Relaxed structures: KPO2F2

In KPO2F2, one P atom in 4 was replaced by Si, Ge or As. All runs used one cell of 24 atoms, in which the atoms and the lattice relaxed.

KPO2F2 (Pnma), relaxed in HSE06:
{"group": "Pnma", "cell": {"a": 8.118, "b": 6.213, "c": 7.832}, "sites": [["F", "4c", 0.0611, 0.75, 0.4301], ["F", "4c", 0.2276, 0.25, 0.554], ["K", "4c", 0.1498, 0.25, 0.1412], ["O", "8d", 0.0955, 0.042, 0.7849], ["P", "4c", 0.0901, 0.25, 0.6946]]}

KPO2F2 (Pnma), relaxed in PBEsol:
{"group": "Pnma", "cell": {"a": 8.052, "b": 6.142, "c": 7.711}, "sites": [["F", "4c", 0.0655, 0.75, 0.4305], ["F", "4c", 0.2279, 0.25, 0.5504], ["K", "4c", 0.1518, 0.25, 0.142], ["O", "8d", 0.0957, 0.0378, 0.7883], ["P", "4c", 0.0895, 0.25, 0.6962]]}

KPO2F2 (Pnma), relaxed in r2SCAN:
{"group": "Pnma", "cell": {"a": 7.802, "b": 6.218, "c": 7.624}, "sites": [["F", "4c", 0.0521, 0.75, 0.444], ["F", "4c", 0.2492, 0.25, 0.55], ["K", "4c", 0.1448, 0.25, 0.1396], ["O", "8d", 0.1041, 0.0419, 0.7834], ["P", "4c", 0.1014, 0.25, 0.6902]]}

KPO2F2 (Pnma), relaxed in PBE0:
{"group": "Pnma", "cell": {"a": 8.13, "b": 6.209, "c": 7.815}, "sites": [["F", "4c", 0.0641, 0.75, 0.4287], ["F", "4c", 0.224, 0.25, 0.5522], ["K", "4c", 0.1503, 0.25, 0.1415], ["O", "8d", 0.0944, 0.0419, 0.785], ["P", "4c", 0.0882, 0.25, 0.6946]]}

Si substituting for P in KPO2F2 (Pnma), 1 in 4, spin-polarized, relaxed in HSE06:
24
Lattice="0 6.2002 0 -0.0944 0 7.838 8.2939 0 -0.1002" pbc="T T T"
F 2.42 4.65 0.278
F 4.749 4.65 0.572
K 1.267 1.55 1.141
P 3.45 4.65 1.454
O 7.564 3.361 1.63
O 7.564 5.939 1.63
O 3.362 3.362 2.164
O 3.362 5.939 2.164
P 7.571 4.65 2.34
K 5.386 1.55 2.702
F 6.404 4.65 3.389
F 0.456 4.65 3.485
F 1.747 1.55 4.204
F 7.575 1.55 4.231
K 2.989 4.65 4.88
Si 0.564 1.55 5.276
O 4.879 0.257 5.574
O 4.879 2.844 5.574
O 0.614 0.309 6.263
P 4.777 1.55 6.274
O 0.614 2.791 6.263
K 6.933 4.65 6.755
F 3.472 1.55 7.142
F 5.795 1.55 7.466

Si substituting for P in KPO2F2 (Pnma), 1 in 4, spin-polarized, relaxed in PBEsol:
24
Lattice="0 6.1265 0 -0.0522 0 7.7461 8.1636 0 -0.0562" pbc="T T T"
F 2.334 4.595 0.3
F 4.686 4.595 0.578
K 1.275 1.532 1.136
P 3.382 4.595 1.482
O 7.442 3.294 1.63
O 7.442 5.896 1.63
O 3.295 3.295 2.194
O 3.295 5.895 2.194
P 7.43 4.595 2.343
K 5.294 1.532 2.715
F 6.223 4.595 3.37
F 0.424 4.595 3.493
F 1.74 1.532 4.051
F 7.432 1.532 4.254
K 2.907 4.595 4.895
Si 0.61 1.532 5.193
O 4.828 0.226 5.513
O 4.828 2.837 5.513
O 0.715 0.27 6.168
P 4.77 1.532 6.22
O 0.715 2.794 6.168
K 6.878 4.595 6.696
F 3.514 1.532 7.186
F 5.875 1.532 7.356

Si substituting for P in KPO2F2 (Pnma), 1 in 4, spin-polarized, relaxed in r2SCAN:
24
Lattice="0 6.1543 0 -0.0357 0 7.6462 8.0064 0 -0.0391" pbc="T T T"
F 2.263 4.616 0.248
F 4.596 4.616 0.566
K 1.24 1.539 1.075
P 3.282 4.616 1.441
O 7.282 3.323 1.664
O 7.282 5.909 1.664
O 3.185 3.326 2.15
O 3.185 5.906 2.15
P 7.232 4.616 2.371
K 5.151 1.539 2.679
F 5.982 4.616 3.329
F 0.317 4.616 3.559
F 1.686 1.539 3.878
F 7.254 1.539 4.263
K 2.837 4.616 4.846
Si 0.64 1.539 5.08
O 4.738 0.241 5.484
O 4.738 2.836 5.484
O 0.809 0.286 6.045
O 0.809 2.791 6.045
P 4.755 1.539 6.187
K 6.791 4.616 6.602
F 5.971 1.539 7.192
F 3.623 1.539 7.282

Si substituting for P in KPO2F2 (Pnma), 1 in 4, spin-polarized, relaxed in PBE0:
24
Lattice="0 6.1988 0 -0.0953 0 7.8419 8.2899 0 -0.1013" pbc="T T T"
F 2.416 4.649 0.281
F 4.745 4.649 0.571
K 1.265 1.55 1.141
P 3.448 4.649 1.455
O 7.56 3.36 1.629
O 7.56 5.938 1.629
O 3.36 3.361 2.165
O 3.36 5.937 2.165
P 7.567 4.649 2.34
K 5.383 1.55 2.703
F 6.4 4.649 3.388
F 0.457 4.649 3.486
F 1.749 1.55 4.211
F 7.573 1.55 4.228
K 2.99 4.649 4.879
Si 0.562 1.55 5.28
O 4.876 0.256 5.576
O 4.876 2.843 5.576
O 0.61 0.309 6.267
P 4.774 1.55 6.276
O 0.61 2.79 6.267
K 6.93 4.649 6.76
F 3.47 1.55 7.145
F 5.793 1.55 7.467

Ge substituting for P in KPO2F2 (Pnma), 1 in 4, spin-polarized, relaxed in HSE06:
24
Lattice="0 6.2413 0 -0.1317 0 8.0588 8.249 0 -0.1356" pbc="T T T"
F 4.461 4.681 0.359
F 2.118 4.681 0.519
K 1.199 1.56 1.248
P 3.354 4.681 1.468
O 7.427 3.393 1.642
O 7.427 5.968 1.642
O 3.395 3.393 2.187
O 3.395 5.969 2.187
P 7.479 4.681 2.356
K 5.377 1.56 2.743
F 0.474 4.681 3.457
F 6.377 4.681 3.471
F 7.615 1.56 4.159
F 1.989 1.56 4.446
K 3.142 4.681 4.83
Ge 0.607 1.56 5.503
O 4.894 0.267 5.721
O 4.894 2.854 5.721
P 4.754 1.56 6.415
O 0.554 0.224 6.557
O 0.554 2.896 6.557
K 6.792 4.681 7.017
F 3.411 1.56 7.222
F 5.717 1.56 7.653

Ge substituting for P in KPO2F2 (Pnma), 1 in 4, spin-polarized, relaxed in PBEsol:
24
Lattice="0 6.1602 0 -0.0652 0 7.8905 8.1686 0 -0.0696" pbc="T T T"
F 2.252 4.62 0.388
F 4.616 4.62 0.524
K 1.268 1.54 1.312
P 3.367 4.62 1.5
O 7.412 3.32 1.629
O 7.412 5.92 1.629
O 3.323 3.321 2.22
O 3.323 5.919 2.22
P 7.416 4.62 2.345
K 5.303 1.54 2.759
F 6.233 4.62 3.397
F 0.435 4.62 3.477
F 1.967 1.54 4.2
F 7.478 1.54 4.163
K 2.985 4.62 4.878
Ge 0.648 1.54 5.358
O 4.846 0.234 5.611
O 4.846 2.846 5.611
P 4.744 1.54 6.312
O 0.679 0.157 6.374
O 0.679 2.923 6.374
K 6.795 4.62 6.861
F 3.432 1.54 7.201
F 5.783 1.54 7.509

Ge substituting for P in KPO2F2 (Pnma), 1 in 4, spin-polarized, relaxed in r2SCAN:
24
Lattice="0 6.2904 0 0.0098 0 7.8108 7.7431 0 0.0053" pbc="T T T"
F 4.014 4.718 0.22
F 1.694 4.718 0.59
K 1.072 1.573 1.262
P 3.015 4.718 1.437
O 6.836 3.43 1.741
O 6.836 6.006 1.741
O 3.115 3.426 2.145
O 3.115 6.009 2.145
P 6.898 4.718 2.458
K 4.974 1.573 2.886
F 0.413 4.718 3.413
F 5.811 4.718 3.594
F 7.471 1.573 3.927
F 2.331 1.573 4.279
K 3.026 4.718 4.857
Ge 0.869 1.573 5.23
O 4.825 0.279 5.659
O 4.825 2.866 5.659
O 0.776 0.2 6.241
O 0.776 2.945 6.241
P 4.704 1.573 6.363
K 6.562 4.718 6.921
F 3.376 1.573 7.208
F 5.7 1.573 7.577

Ge substituting for P in KPO2F2 (Pnma), 1 in 4, spin-polarized, relaxed in PBE0:
24
Lattice="0 6.2336 0 -0.1356 0 8.0644 8.247 0 -0.1396" pbc="T T T"
F 4.477 4.675 0.375
F 2.131 4.675 0.504
K 1.199 1.558 1.241
P 3.356 4.675 1.47
O 7.43 3.388 1.642
O 7.43 5.962 1.642
O 3.389 3.388 2.189
O 3.389 5.962 2.189
P 7.482 4.675 2.355
K 5.377 1.558 2.729
F 0.48 4.675 3.461
F 6.38 4.675 3.471
F 7.602 1.558 4.156
F 1.98 1.558 4.449
K 3.142 4.675 4.833
Ge 0.596 1.558 5.504
O 4.888 0.265 5.726
O 4.888 2.852 5.726
P 4.747 1.558 6.418
O 0.54 0.225 6.561
O 0.54 2.892 6.561
K 6.786 4.675 7.013
F 3.4 1.558 7.222
F 5.707 1.558 7.659

As substituting for P in KPO2F2 (Pnma), 1 in 4, relaxed in HSE06:
24
Lattice="0 6.2782 0 0.012 0 7.9075 8.1519 0 0.0125" pbc="T T T"
F 2.218 4.709 0.482
F 4.564 4.709 0.522
K 1.263 1.57 1.323
P 3.37 4.709 1.54
O 7.37 3.416 1.71
O 7.37 6.001 1.71
O 3.353 3.417 2.249
O 3.353 6 2.249
P 7.44 4.709 2.415
K 5.308 1.57 2.84
F 0.558 4.709 3.326
F 6.372 4.709 3.562
F 1.936 1.57 4.263
F 7.56 1.57 4.417
K 2.898 4.709 5.036
As 0.737 1.57 5.506
O 4.836 0.276 5.677
O 4.836 2.863 5.677
O 0.794 0.131 6.244
O 0.794 3.008 6.244
P 4.774 1.57 6.379
K 6.88 4.709 6.837
F 3.518 1.57 7.322
F 5.863 1.57 7.51

As substituting for P in KPO2F2 (Pnma), 1 in 4, relaxed in PBEsol:
24
Lattice="0 6.2139 0 0.0135 0 7.8405 8.0073 0 0.0143" pbc="T T T"
F 2.058 4.66 0.509
F 4.424 4.66 0.458
K 1.222 1.553 1.328
P 3.26 4.66 1.533
O 7.195 3.357 1.676
O 7.195 5.964 1.676
O 3.269 3.358 2.248
O 3.269 5.963 2.248
P 7.26 4.66 2.386
K 5.209 1.553 2.843
F 0.526 4.66 3.319
F 6.172 4.66 3.535
F 2.041 1.553 4.271
F 7.492 1.553 4.314
K 2.866 4.66 4.967
As 0.776 1.553 5.481
O 4.796 0.248 5.602
O 4.796 2.859 5.602
O 0.807 0.101 6.222
O 0.807 3.006 6.222
P 4.737 1.553 6.308
K 6.752 4.66 6.795
F 3.478 1.553 7.274
F 5.845 1.553 7.441

As substituting for P in KPO2F2 (Pnma), 1 in 4, relaxed in r2SCAN:
24
Lattice="0 6.3059 0 0.0185 0 7.7019 7.7577 0 0.0196" pbc="T T T"
F 4.099 4.729 0.264
F 1.766 4.729 0.54
K 1.099 1.576 1.266
P 3.053 4.729 1.441
O 6.867 3.437 1.699
O 6.867 6.021 1.699
O 3.126 3.436 2.149
O 3.126 6.023 2.149
P 6.946 4.729 2.411
K 4.995 1.576 2.821
F 0.472 4.729 3.307
F 5.89 4.729 3.574
F 7.439 1.576 4.074
F 2.201 1.576 4.231
K 2.871 4.729 4.877
As 0.858 1.576 5.33
O 4.763 0.283 5.553
O 4.763 2.87 5.553
O 0.834 0.135 6.074
O 0.834 3.018 6.074
P 4.686 1.576 6.26
K 6.595 4.729 6.716
F 3.409 1.576 7.185
F 5.755 1.576 7.413

As substituting for P in KPO2F2 (Pnma), 1 in 4, relaxed in PBE0:
24
Lattice="0 6.2746 0 0.0122 0 7.9102 8.1522 0 0.0128" pbc="T T T"
F 2.219 4.706 0.482
F 4.566 4.706 0.525
K 1.262 1.569 1.323
P 3.371 4.706 1.542
O 7.372 3.414 1.71
O 7.372 5.998 1.71
O 3.354 3.414 2.251
O 3.354 5.998 2.251
P 7.44 4.706 2.415
K 5.307 1.569 2.844
F 0.557 4.706 3.328
F 6.37 4.706 3.561
F 1.935 1.569 4.265
F 7.559 1.569 4.421
K 2.899 4.706 5.038
As 0.737 1.569 5.509
O 4.835 0.275 5.677
O 4.835 2.862 5.677
O 0.794 0.131 6.247
O 0.794 3.007 6.247
P 4.775 1.569 6.379
K 6.882 4.706 6.84
F 3.52 1.569 7.324
F 5.865 1.569 7.508
